Relaxed structures from a DFT study of interstitial Au in NbO2 (I41/a)

They can include metastable forms and reference structures, such as a clean host or a free molecule. Learned potentials proposed many of the starting structures, and made any amorphous part.

A periodic cell (AuNb32O64, charge +3), relaxed in r2SCAN:
97
Lattice="-6.8629 -6.8629 -2.9952 -6.8629 6.8629 -2.9952 0 0 -11.981" pbc="T T T"
O -12.026 0.142 -16.538
Nb -8.695 -1.706 -15.108
Nb -8.68 5.004 -15.084
O -7.066 -5.147 -15.015
O -7.029 1.795 -14.955
O -10.638 -1.691 -14.901
O -10.172 1.604 -14.86
Nb -5.064 -1.529 -13.678
Nb -5.074 4.979 -13.718
O -12.353 0.375 -13.586
Nb -8.569 1.845 -13.638
O -5.102 -3.604 -13.465
O -8.509 -3.163 -13.513
O -8.395 -0.355 -13.473
O -5.12 0.396 -13.492
Nb -12.157 -1.565 -13.429
O -8.566 3.763 -13.394
O -5.084 3.024 -13.302
Nb -5.31 -5.195 -12.226
Nb -8.251 -1.887 -12.108
O -6.482 5.111 -12.126
O -10.584 -2.025 -12.047
O -6.405 -1.748 -12.001
O -3.75 -1.715 -11.981
Au -10.322 -0.027 -12.036
O -7.25 1.649 -12.004
O -7.267 -5.02 -11.931
O -3.265 1.712 -11.884
O -10.015 1.97 -11.939
Nb -5.333 1.66 -11.771
Nb -8.411 5.162 -11.793
O -5.185 -3.806 -10.675
Nb -12.047 -1.566 -10.588
O -8.568 -3.013 -10.493
O -8.383 -0.392 -10.452
O -1.656 -0.368 -10.547
Nb -1.691 1.531 -10.541
O -5.33 3.209 -10.507
O -8.502 3.582 -10.531
O -5.201 0.167 -10.443
Nb -8.643 -5.049 -10.285
Nb -5.081 -1.866 -10.272
O -12.265 0.428 -10.334
Nb -8.548 1.634 -10.247
O -3.494 -1.66 -9.081
O -10.624 -1.639 -9.071
Nb -5.026 1.723 -9.09
O -6.677 -1.779 -8.99
O -10.134 1.607 -8.98
O -3.077 1.799 -8.955
O -7.114 -5.039 -8.923
Nb -5.206 -4.701 -8.931
O -7.051 1.682 -8.854
O -6.7 5.07 -8.863
Nb -8.665 -1.648 -8.814
Nb -5.063 -1.849 -7.685
O -5.084 0.204 -7.582
Nb -8.622 1.848 -7.579
O -8.588 -3.13 -7.542
O -8.549 -0.266 -7.487
O -1.673 -0.117 -7.494
O -5.197 3.183 -7.503
O -8.622 3.768 -7.493
O -12.079 0.195 -7.4
O -5.156 -3.785 -7.201
Nb -5.332 1.66 -6.274
Nb -1.825 -1.715 -6.166
O -10.366 -1.72 -6.125
O -6.484 -1.668 -6.114
O -3.771 -1.717 -5.959
O -9.967 1.662 -6.009
O -6.532 5.142 -6.019
O -7.283 -5.127 -5.948
Nb -11.9 1.731 -5.872
O -7.243 1.692 -5.947
O -3.295 1.703 -5.925
Nb -8.462 5.197 -5.937
Nb -8.42 -1.698 -5.829
Nb -5.345 -5.212 -5.699
O -5.15 3.054 -4.765
O -8.67 3.661 -4.733
O -1.705 -0.296 -4.558
O -5.217 -3.658 -4.451
O -8.568 -3.222 -4.532
O -8.566 -0.193 -4.506
O -5.21 0.409 -4.501
Nb -1.789 1.655 -4.546
Nb -5.203 -1.547 -4.426
Nb -8.637 1.766 -4.289
Nb -5.112 4.999 -4.323
O -3.629 -1.63 -3.152
Nb -5.042 2.041 -3.056
O -6.705 4.995 -3.01
O -6.654 -1.72 -2.92
O -3.124 1.715 -2.94
O -1.722 -0.27 -1.508
Nb -1.778 1.691 -1.245

A periodic cell (AuNb32O64, charge +1), relaxed in r2SCAN:
97
Lattice="-6.8629 -6.8629 -2.9952 -6.8629 6.8629 -2.9952 0 0 -11.981" pbc="T T T"
O -12.102 0.097 -16.584
O -10.626 -1.661 -14.975
O -10.259 1.651 -14.992
O -7.063 1.904 -15.027
Nb -8.708 4.902 -14.941
Nb -8.636 -1.704 -14.842
Nb -8.651 1.905 -13.756
Nb -5.118 4.957 -13.711
O -5.271 -3.601 -13.582
O -8.456 -3.311 -13.594
Nb -5.237 -1.544 -13.587
O -8.418 -0.122 -13.593
O -12.246 0.428 -13.523
O -5.219 0.388 -13.54
Nb -12.038 -1.553 -13.416
O -5.088 3.007 -13.286
O -8.544 3.826 -13.276
Nb -5.373 -5.202 -12.294
Nb -8.234 -1.75 -12.276
O -7.256 1.702 -12.161
O -3.781 -1.785 -12.082
O -6.456 5.151 -12.059
O -10.448 -2.013 -12.039
O -7.31 -5.119 -11.859
O -6.371 -1.694 -11.884
O -3.247 1.663 -11.88
O -9.926 1.99 -11.909
Au -10.241 -0.027 -11.724
Nb -5.327 1.67 -11.714
Nb -8.379 5.204 -11.702
O -5.171 -3.808 -10.749
O -8.531 -2.997 -10.66
O -1.654 -0.403 -10.559
Nb -1.682 1.536 -10.465
O -5.241 3.29 -10.478
O -5.09 0.093 -10.435
O -12.217 0.342 -10.352
Nb -8.216 1.611 -10.423
O -8.436 3.619 -10.363
Nb -8.682 -4.936 -10.264
O -8.27 -0.356 -10.335
Nb -5.037 -1.884 -10.249
Nb -5.153 -4.8 -9.058
Nb -5.179 1.689 -9.132
O -6.65 -1.927 -8.954
O -10.583 -1.744 -9.047
O -3.459 -1.688 -8.996
O -9.916 1.608 -8.984
O -3.141 1.74 -8.976
O -7.058 -4.929 -8.889
Nb -8.629 -1.941 -8.928
O -6.665 5.156 -8.844
O -7.168 1.724 -8.684
Nb -8.669 -4.996 -7.658
Nb -5.037 -1.916 -7.668
O -5.164 0.155 -7.588
Nb -5.143 5.079 -7.591
O -8.541 -0.333 -7.5
O -11.97 0.17 -7.484
Nb -8.776 1.868 -7.47
O -5.195 3.104 -7.464
O -1.645 -0.085 -7.405
O -8.658 3.802 -7.447
O -5.05 -3.866 -7.252
O -8.553 -3.064 -7.216
Nb -5.337 1.516 -6.184
Nb -1.774 -1.649 -6.116
O -10.403 -1.695 -6.02
O -6.459 -1.695 -6.044
O -3.745 -1.676 -5.965
O -10.06 1.646 -5.999
O -7.296 1.664 -5.962
O -6.538 5.149 -6.007
O -7.277 -5.158 -5.918
Nb -8.428 -1.481 -5.931
O -3.372 1.658 -5.942
Nb -5.374 -5.289 -5.83
O -5.197 3.027 -4.766
O -8.708 3.819 -4.754
O -5.104 -3.719 -4.513
O -8.622 -3.097 -4.503
O -1.726 -0.207 -4.489
O -5.212 0.37 -4.503
Nb -5.105 -1.695 -4.436
O -8.583 -0.215 -4.448
Nb -8.684 1.876 -4.335
Nb -5.102 4.963 -4.323
O -7.195 -5.222 -3.219
O -6.645 -1.695 -3.243
O -6.735 4.975 -3.125
O -3.702 -1.598 -3.027
Nb -1.593 -1.483 -2.992
O -3.148 1.728 -2.983
Nb -5.106 1.993 -3.041
Nb -5.258 -5.185 -2.915
O -1.775 -0.305 -1.469
Nb -1.902 1.836 -1.359

A periodic cell (AuNb32O64, charge +2, atomic moments summing to 0.9 μB), relaxed in r2SCAN:
97
Lattice="-6.8629 -6.8629 -2.9952 -6.8629 6.8629 -2.9952 0 0 -11.981" pbc="T T T"
O -12.036 0.113 -16.491
Nb -8.714 -1.777 -15.056
Nb -8.683 4.772 -15.025
O -10.661 -1.711 -14.872
O -10.218 1.61 -14.872
Nb -5.063 -1.59 -13.656
Nb -8.571 1.857 -13.712
O -8.482 -3.279 -13.558
O -12.38 0.313 -13.607
Nb -5.102 4.994 -13.644
O -8.382 -0.327 -13.52
O -5.155 0.382 -13.456
O -5.148 -3.615 -13.449
O -5.065 3.006 -13.292
O -8.522 3.793 -13.312
Nb -5.336 -5.205 -12.192
Nb -8.246 -1.885 -12.216
Au -10.338 0.117 -12.132
O -6.499 5.055 -12.064
O -7.305 -5.077 -11.966
O -10.513 -1.92 -12.036
O -6.403 -1.752 -11.964
O -3.729 -1.748 -11.955
O -3.238 1.599 -11.974
O -7.202 1.692 -12.034
O -10.048 2.092 -11.996
Nb -5.31 1.652 -11.718
Nb -8.425 5.177 -11.749
O -5.229 -3.798 -10.655
O -8.369 -0.415 -10.675
Nb -12.02 -1.528 -10.585
Nb -1.675 1.456 -10.643
O -8.603 -2.974 -10.511
O -1.637 -0.45 -10.542
O -5.224 3.164 -10.479
Nb -8.735 -4.958 -10.395
O -5.138 0.217 -10.41
O -12.306 0.472 -10.367
O -8.521 3.639 -10.436
Nb -5.283 5.255 -10.38
Nb -5.084 -1.858 -10.255
Nb -8.586 1.604 -10.275
O -7.171 -4.981 -9.085
O -3.072 1.772 -9.113
O -6.685 -1.651 -8.963
O -3.511 -1.691 -9.034
O -10.614 -1.548 -9.026
Nb -8.642 -1.345 -8.952
O -10.221 1.662 -9.016
O -6.993 1.692 -9.042
Nb -5.26 -4.711 -8.895
Nb -5.028 1.746 -8.831
O -6.708 5.125 -8.838
Nb -5.091 -1.835 -7.655
Nb -8.592 1.615 -7.689
Nb -8.615 -4.926 -7.588
O -8.576 -2.993 -7.54
O -1.729 -0.092 -7.487
O -5.08 0.181 -7.496
O -8.577 3.693 -7.549
O -12.051 0.188 -7.4
O -5.167 3.292 -7.438
O -8.554 -0.341 -7.254
O -5.248 -3.763 -7.186
Nb -8.422 5.19 -6.29
Nb -5.312 1.704 -6.187
Nb -1.845 -1.66 -6.127
O -9.98 1.706 -6.073
O -7.287 -5.111 -5.991
O -10.416 -1.78 -6.036
O -6.499 -1.707 -6.033
O -7.235 1.715 -5.965
O -3.785 -1.733 -5.927
O -3.275 1.744 -5.879
O -6.506 5.149 -5.95
Nb -11.904 1.708 -5.845
Nb -5.308 -5.193 -5.686
Nb -8.421 -1.749 -5.728
O -8.64 3.79 -4.767
O -1.677 -0.172 -4.556
O -5.105 3.068 -4.625
O -8.614 -3.315 -4.461
O -5.216 -3.67 -4.407
Nb -5.181 -1.588 -4.377
O -8.589 -0.218 -4.437
O -5.183 0.36 -4.449
Nb -8.667 1.824 -4.337
Nb -5.106 5.025 -4.323
O -7.055 -5.237 -3.136
O -7.015 1.837 -3.085
O -3.6 -1.648 -3.039
O -3.091 1.706 -3.03
Nb -5.056 1.886 -2.972
O -6.671 4.998 -3.002
O -6.655 -1.73 -2.904
O -1.71 -0.478 -1.542
Nb -1.756 1.475 -1.371

A periodic cell (AuNb32O64, charge +3), relaxed in HSE06:
97
Lattice="-6.8629 -6.8629 -2.9952 -6.8629 6.8629 -2.9952 0 0 -11.981" pbc="T T T"
O -12.003 0.176 -16.535
Nb -8.745 -1.707 -15.104
O -7.071 -5.135 -14.956
O -7.043 1.758 -14.953
O -10.627 -1.706 -14.928
O -10.105 1.631 -14.877
Nb -5.081 -1.519 -13.703
O -12.294 0.311 -13.659
Nb -5.128 4.98 -13.723
Nb -8.548 1.898 -13.607
O -5.097 -3.613 -13.476
O -8.507 -3.11 -13.482
O -8.409 -0.436 -13.454
O -5.114 0.375 -13.492
O -8.578 3.745 -13.5
O -5.124 3.029 -13.302
Nb -5.308 -5.184 -12.23
Nb -1.842 -1.706 -12.179
Nb -8.219 -1.896 -12.091
O -6.534 5.09 -12.097
O -7.231 -5.043 -11.985
O -10.631 -2.009 -12.014
O -6.413 -1.758 -11.985
O -3.724 -1.697 -11.977
Au -10.323 -0.025 -12.033
O -7.234 1.649 -11.976
O -3.26 1.731 -11.915
O -10.017 1.967 -11.931
Nb -5.32 1.663 -11.758
Nb -8.429 5.145 -11.8
O -5.154 -3.8 -10.66
Nb -12.075 -1.591 -10.594
Nb -1.713 1.531 -10.593
O -8.555 -3.032 -10.517
O -1.691 -0.331 -10.498
O -5.292 3.198 -10.511
O -8.526 3.596 -10.486
O -8.423 -0.394 -10.424
O -5.168 0.17 -10.44
Nb -5.305 5.295 -10.389
Nb -8.611 -5.072 -10.305
O -12.239 0.404 -10.298
Nb -5.087 -1.864 -10.243
Nb -8.55 1.635 -10.223
O -10.637 -1.675 -9.057
Nb -5.007 1.721 -9.139
O -7.084 -5.019 -8.954
O -6.69 -1.77 -8.994
O -3.511 -1.712 -9.031
O -10.1 1.616 -8.952
O -3.088 1.776 -8.95
Nb -5.183 -4.663 -8.935
O -7.059 1.678 -8.877
O -6.716 5.083 -8.861
Nb -8.698 -1.662 -8.821
Nb -5.112 -1.848 -7.689
O -8.589 -3.103 -7.559
Nb -8.604 1.859 -7.593
O -8.575 -0.319 -7.52
O -1.665 -0.142 -7.522
O -5.118 0.257 -7.538
O -5.217 3.121 -7.469
O -8.619 3.742 -7.513
O -12.085 0.256 -7.415
O -5.158 -3.781 -7.22
Nb -1.847 -1.706 -6.172
Nb -5.335 1.65 -6.236
O -10.395 -1.72 -6.082
O -6.524 -1.685 -6.054
O -7.266 -5.1 -5.961
O -3.751 -1.705 -5.984
O -9.944 1.684 -5.988
O -7.222 1.684 -5.964
O -3.259 1.745 -5.979
O -6.559 5.126 -6.009
Nb -8.463 5.155 -5.897
Nb -8.443 -1.712 -5.815
Nb -11.85 1.739 -5.842
Nb -5.375 -5.236 -5.73
O -5.172 3.042 -4.724
Nb -1.769 1.625 -4.611
O -8.625 3.639 -4.62
O -5.194 -3.734 -4.488
O -8.578 -3.208 -4.51
O -1.716 -0.275 -4.535
O -8.557 -0.209 -4.514
O -5.169 0.395 -4.546
Nb -5.17 -1.551 -4.397
Nb -8.601 1.726 -4.259
Nb -5.143 4.984 -4.286
O -3.632 -1.687 -3.138
O -6.629 -1.726 -3.007
O -3.141 1.787 -3.001
Nb -5.016 2.063 -3.02
O -6.728 5.077 -2.983
O -1.743 -0.193 -1.619
Nb -1.747 1.716 -1.237

A periodic cell (AuNb32O64, charge +2, net moment 1 μB), relaxed in HSE06:
97
Lattice="-6.8629 -6.8629 -2.9952 -6.8629 6.8629 -2.9952 0 0 -11.981" pbc="T T T"
O -12.048 0.126 -16.494
Nb -8.773 -1.778 -15.113
O -7.074 -5.212 -15.016
O -7.003 1.744 -15.025
Nb -8.707 4.767 -15.02
O -10.679 -1.757 -14.943
O -10.206 1.655 -14.882
Nb -5.093 -1.642 -13.7
O -12.333 0.223 -13.709
Nb -8.562 1.897 -13.736
Nb -5.148 4.982 -13.664
O -5.151 -3.632 -13.454
O -8.499 -3.174 -13.525
O -8.419 -0.468 -13.493
O -5.13 0.3 -13.357
O -5.111 3.028 -13.385
O -8.538 3.804 -13.327
Nb -5.313 -5.211 -12.201
Au -10.344 0.152 -12.188
O -10.541 -1.89 -12.053
Nb -8.233 -1.932 -12.145
O -6.545 5.036 -12.058
O -7.261 -5.062 -11.982
O -3.699 -1.784 -11.961
O -6.419 -1.75 -11.966
O -3.214 1.646 -11.969
O -7.183 1.694 -12.034
O -10.065 2.115 -11.969
Nb -5.323 1.693 -11.792
Nb -8.444 5.168 -11.738
Nb -12.033 -1.519 -10.652
O -8.424 -0.398 -10.651
O -5.222 -3.744 -10.638
Nb -1.703 1.439 -10.628
O -8.575 -2.989 -10.511
O -1.663 -0.424 -10.538
O -5.144 0.315 -10.45
O -5.201 3.105 -10.504
O -8.541 3.651 -10.423
Nb -5.276 5.249 -10.385
Nb -8.643 -4.996 -10.335
O -12.231 0.45 -10.339
Nb -5.1 -1.794 -10.235
Nb -8.573 1.605 -10.225
O -7.101 -5.011 -9
O -3.529 -1.657 -9.007
O -6.713 -1.615 -8.97
O -10.602 -1.547 -9.03
O -10.207 1.689 -8.994
O -6.995 1.717 -8.996
O -3.076 1.764 -9.028
Nb -5.207 -4.579 -8.911
Nb -8.672 -1.311 -8.947
O -6.699 5.114 -8.907
Nb -5.014 1.772 -8.794
Nb -5.132 -1.788 -7.671
Nb -8.593 1.622 -7.683
Nb -8.611 -4.889 -7.609
O -8.599 -3.013 -7.526
O -1.687 -0.111 -7.467
O -5.098 0.228 -7.489
O -8.57 3.76 -7.508
O -12.061 0.249 -7.42
O -5.138 3.307 -7.439
O -8.601 -0.325 -7.264
O -5.249 -3.726 -7.2
Nb -5.323 1.741 -6.176
Nb -8.403 5.214 -6.24
Nb -1.881 -1.675 -6.144
O -7.266 -5.139 -5.99
O -10.483 -1.771 -6.023
O -6.542 -1.711 -6.006
O -3.779 -1.737 -5.969
O -9.988 1.722 -6.027
O -7.205 1.736 -5.974
O -6.506 5.167 -5.981
O -3.246 1.766 -5.926
Nb -11.866 1.704 -5.825
Nb -5.316 -5.225 -5.736
Nb -8.426 -1.734 -5.727
O -8.596 3.796 -4.739
O -5.166 0.288 -4.582
O -8.622 -3.309 -4.473
O -1.688 -0.254 -4.525
O -5.109 3.101 -4.54
O -5.217 -3.75 -4.449
Nb -5.163 -1.631 -4.361
O -8.62 -0.215 -4.422
Nb -5.114 4.998 -4.355
Nb -8.623 1.835 -4.297
O -6.638 -1.757 -2.989
O -3.616 -1.702 -3.048
Nb -5.018 1.621 -2.981
O -3.088 1.662 -3.023
O -6.654 5.027 -3.036
O -1.718 -0.465 -1.554
Nb -1.729 1.508 -1.317

A periodic cell (AuNb32O64, charge +1), relaxed in HSE06:
97
Lattice="-6.8629 -6.8629 -2.9952 -6.8629 6.8629 -2.9952 0 0 -11.981" pbc="T T T"
O -12.074 0.136 -16.554
O -10.649 -1.672 -14.952
O -10.218 1.667 -15.003
O -7.022 1.882 -15.043
Nb -8.714 4.839 -14.955
Nb -8.743 -1.714 -14.843
Nb -8.62 1.907 -13.786
Nb -5.115 -1.518 -13.684
Nb -5.149 4.968 -13.706
O -8.485 -3.258 -13.582
O -8.446 -0.172 -13.614
O -5.183 -3.642 -13.531
O -12.22 0.393 -13.538
O -5.16 0.374 -13.534
Nb -12.086 -1.56 -13.335
O -5.129 3.043 -13.266
O -8.576 3.819 -13.292
Nb -8.226 -1.757 -12.285
Nb -5.354 -5.197 -12.238
O -7.265 1.699 -12.157
O -3.726 -1.794 -12.053
O -7.285 -5.113 -11.965
O -10.495 -2.008 -12.015
O -6.404 -1.732 -12.013
O -9.963 1.965 -11.952
O -6.517 5.163 -12.024
O -3.277 1.667 -11.912
Au -10.272 -0.039 -11.726
Nb -5.341 1.676 -11.706
Nb -8.411 5.197 -11.728
O -5.164 -3.795 -10.706
O -8.56 -3.002 -10.693
O -1.695 -0.396 -10.564
Nb -1.756 1.51 -10.573
O -5.257 3.292 -10.487
O -8.287 -0.335 -10.386
O -5.14 0.08 -10.435
Nb -8.172 1.595 -10.427
O -8.452 3.64 -10.405
Nb -8.655 -4.948 -10.299
O -12.21 0.387 -10.331
Nb -5.083 -1.864 -10.235
Nb -5.169 1.695 -9.185
Nb -5.143 -4.74 -9.023
Nb -8.669 -2.007 -8.975
O -10.596 -1.763 -9.035
O -3.52 -1.703 -8.959
O -3.153 1.737 -9.022
O -7.046 -4.926 -8.937
O -6.699 -1.9 -8.949
O -9.813 1.642 -8.943
O -6.7 5.157 -8.857
O -7.168 1.727 -8.713
Nb -8.664 -4.955 -7.714
Nb -5.102 -1.898 -7.668
Nb -5.183 4.931 -7.608
O -8.549 -0.386 -7.489
O -5.203 0.232 -7.531
O -12.001 0.254 -7.489
Nb -8.716 1.952 -7.471
O -5.214 3.065 -7.481
O -8.623 3.823 -7.463
O -1.668 -0.112 -7.426
O -8.584 -3.033 -7.261
O -5.08 -3.841 -7.237
Nb -1.849 -1.661 -6.161
O -10.419 -1.683 -5.976
O -6.509 -1.708 -5.98
O -3.761 -1.69 -5.963
Nb -8.447 -1.434 -5.965
Nb -5.309 1.418 -6.037
O -9.993 1.687 -6.018
O -7.268 1.672 -5.998
O -3.358 1.679 -6.012
O -6.536 5.152 -5.998
Nb -5.42 -5.335 -5.886
O -7.276 -5.148 -5.932
Nb -12.028 1.692 -5.832
O -5.176 3.022 -4.726
O -8.628 3.857 -4.745
O -5.126 -3.773 -4.5
O -8.599 -3.102 -4.466
O -8.551 -0.268 -4.458
O -1.703 -0.22 -4.51
O -5.197 0.341 -4.503
Nb -5.148 -1.829 -4.357
Nb -8.68 -4.983 -4.296
Nb -8.631 1.918 -4.31
Nb -5.119 4.951 -4.287
O -7.108 -5.199 -3.113
O -6.645 -1.719 -3.073
O -3.619 -1.647 -3.068
O -6.727 5.009 -3.08
Nb -1.564 -1.408 -3.013
O -3.147 1.777 -3.009
Nb -5.052 2.04 -2.974
O -1.736 -0.321 -1.507

A periodic cell (AuNb32O64, charge +3), relaxed in DD-RSH-CAM:
97
Lattice="-6.8629 -6.8629 -2.9952 -6.8629 6.8629 -2.9952 0 0 -11.981" pbc="T T T"
O -11.997 0.182 -16.539
Nb -8.752 -1.713 -15.093
O -7.076 -5.136 -14.956
O -7.048 1.754 -14.955
O -10.626 -1.72 -14.935
O -10.096 1.641 -14.876
Nb -5.077 -1.524 -13.704
O -12.284 0.276 -13.698
Nb -5.135 4.984 -13.719
Nb -8.546 1.914 -13.607
O -5.094 -3.614 -13.477
O -8.505 -3.105 -13.472
O -5.108 0.368 -13.493
O -8.577 3.748 -13.503
O -8.421 -0.459 -13.449
O -5.125 3.024 -13.312
Nb -5.303 -5.185 -12.227
Nb -1.841 -1.7 -12.177
Nb -8.209 -1.895 -12.087
O -6.541 5.077 -12.105
O -7.222 -5.05 -11.991
O -10.671 -2.005 -12.008
O -6.41 -1.753 -11.986
O -3.718 -1.694 -11.974
Au -10.34 -0.017 -12.038
O -7.228 1.65 -11.98
O -3.254 1.731 -11.92
O -10.025 1.975 -11.938
Nb -5.314 1.663 -11.761
Nb -8.434 5.148 -11.795
O -5.16 -3.789 -10.653
Nb -12.082 -1.602 -10.578
Nb -1.711 1.53 -10.596
O -8.551 -3.031 -10.523
O -1.693 -0.326 -10.493
O -5.293 3.188 -10.514
O -8.529 3.599 -10.485
O -8.437 -0.394 -10.422
O -5.166 0.177 -10.44
Nb -5.329 5.283 -10.399
Nb -8.604 -5.078 -10.311
O -12.226 0.391 -10.277
Nb -5.086 -1.851 -10.241
Nb -8.549 1.645 -10.226
O -10.64 -1.681 -9.054
Nb -5.006 1.722 -9.135
O -7.076 -5.027 -8.962
O -6.684 -1.76 -8.992
O -3.516 -1.711 -9.027
O -10.089 1.622 -8.953
O -3.091 1.774 -8.952
Nb -5.18 -4.637 -8.932
O -7.065 1.677 -8.88
Nb -8.7 -1.66 -8.826
O -6.714 5.087 -8.841
Nb -5.115 -1.835 -7.683
O -8.583 -3.098 -7.569
Nb -8.601 1.865 -7.594
O -8.583 -0.328 -7.524
O -1.67 -0.14 -7.522
O -5.121 0.268 -7.531
O -5.219 3.113 -7.462
O -8.617 3.739 -7.512
O -12.083 0.269 -7.414
O -5.165 -3.771 -7.223
Nb -1.839 -1.705 -6.169
Nb -5.332 1.65 -6.223
O -10.402 -1.731 -6.079
O -7.259 -5.103 -5.961
O -6.529 -1.683 -6.045
O -3.746 -1.702 -5.988
O -9.944 1.692 -5.988
O -7.217 1.681 -5.969
O -3.245 1.75 -5.983
O -6.567 5.122 -6.007
Nb -8.472 5.155 -5.892
Nb -8.45 -1.714 -5.815
Nb -11.846 1.742 -5.838
Nb -5.373 -5.241 -5.735
O -5.173 3.039 -4.711
O -5.164 0.388 -4.552
Nb -1.761 1.625 -4.616
O -8.618 3.644 -4.609
O -5.19 -3.746 -4.488
O -8.575 -3.206 -4.51
O -1.717 -0.269 -4.533
O -8.564 -0.216 -4.511
Nb -5.166 -1.558 -4.401
Nb -8.599 1.722 -4.261
Nb -5.146 4.986 -4.283
O -3.634 -1.692 -3.146
O -6.616 -1.725 -3.016
O -3.142 1.79 -3.012
Nb -5.013 2.05 -3.017
O -6.725 5.083 -2.98
O -1.743 -0.192 -1.62
Nb -1.742 1.718 -1.24

A periodic cell (AuNb32O64, charge +2, net moment 1 μB), relaxed in DD-RSH-CAM:
97
Lattice="-6.8629 -6.8629 -2.9952 -6.8629 6.8629 -2.9952 0 0 -11.981" pbc="T T T"
O -12.043 0.134 -16.495
Nb -8.773 -1.778 -15.118
O -7.078 -5.214 -15.023
O -7.007 1.75 -15.014
Nb -8.71 4.781 -15.021
O -10.677 -1.767 -14.949
O -10.2 1.666 -14.883
Nb -5.096 -1.641 -13.702
O -12.315 0.203 -13.728
Nb -8.562 1.908 -13.735
Nb -5.153 4.987 -13.659
O -5.152 -3.636 -13.458
O -8.491 -3.164 -13.519
O -8.428 -0.492 -13.491
O -5.125 0.302 -13.374
O -5.114 3.032 -13.386
O -8.543 3.809 -13.335
Nb -5.307 -5.208 -12.198
Au -10.345 0.149 -12.188
O -10.565 -1.896 -12.051
Nb -8.229 -1.932 -12.14
O -6.552 5.033 -12.059
O -7.252 -5.074 -11.982
O -3.695 -1.783 -11.964
O -6.421 -1.746 -11.967
O -7.179 1.694 -12.034
O -3.204 1.652 -11.968
O -10.078 2.117 -11.966
Nb -5.324 1.692 -11.805
Nb -8.451 5.164 -11.742
Nb -12.04 -1.534 -10.651
O -5.223 -3.736 -10.63
O -8.442 -0.401 -10.639
Nb -1.698 1.438 -10.625
O -8.572 -3.003 -10.524
O -1.666 -0.417 -10.533
O -5.144 0.322 -10.461
O -5.205 3.086 -10.512
O -8.546 3.652 -10.419
Nb -5.286 5.244 -10.392
Nb -8.635 -5.004 -10.337
O -12.218 0.446 -10.332
Nb -5.103 -1.788 -10.239
Nb -8.569 1.613 -10.216
O -7.098 -5.011 -9
O -3.537 -1.659 -9.006
O -10.601 -1.551 -9.032
O -6.711 -1.613 -8.973
O -10.198 1.687 -8.987
O -6.997 1.712 -8.992
O -3.076 1.758 -9.024
Nb -5.205 -4.567 -8.91
Nb -8.674 -1.322 -8.942
O -6.698 5.114 -8.904
Nb -5.013 1.767 -8.8
Nb -5.138 -1.78 -7.666
Nb -8.589 1.624 -7.676
Nb -8.608 -4.891 -7.607
O -8.597 -3.022 -7.525
O -1.69 -0.119 -7.468
O -5.1 0.233 -7.489
O -8.57 3.77 -7.502
O -12.059 0.259 -7.427
O -5.141 3.297 -7.445
O -8.607 -0.329 -7.27
O -5.247 -3.721 -7.204
Nb -5.315 1.74 -6.172
Nb -8.406 5.212 -6.233
Nb -1.88 -1.679 -6.145
O -7.263 -5.14 -5.989
O -10.492 -1.768 -6.019
O -6.55 -1.708 -5.998
O -3.776 -1.731 -5.972
O -9.99 1.722 -6.021
O -7.194 1.733 -5.975
O -6.511 5.167 -5.982
O -3.237 1.768 -5.925
Nb -11.867 1.708 -5.827
Nb -5.311 -5.228 -5.749
Nb -8.432 -1.731 -5.723
O -8.594 3.8 -4.729
O -5.161 0.285 -4.57
O -5.213 -3.761 -4.454
O -8.619 -3.303 -4.469
O -1.688 -0.266 -4.518
O -5.111 3.112 -4.547
Nb -5.163 -1.633 -4.362
O -8.622 -0.216 -4.415
Nb -8.618 1.835 -4.295
Nb -5.119 5.004 -4.35
O -6.629 -1.759 -2.993
O -3.623 -1.708 -3.047
Nb -5.016 1.642 -2.99
O -3.088 1.67 -3.019
O -6.65 5.037 -3.033
O -1.72 -0.459 -1.558
Nb -1.726 1.51 -1.318
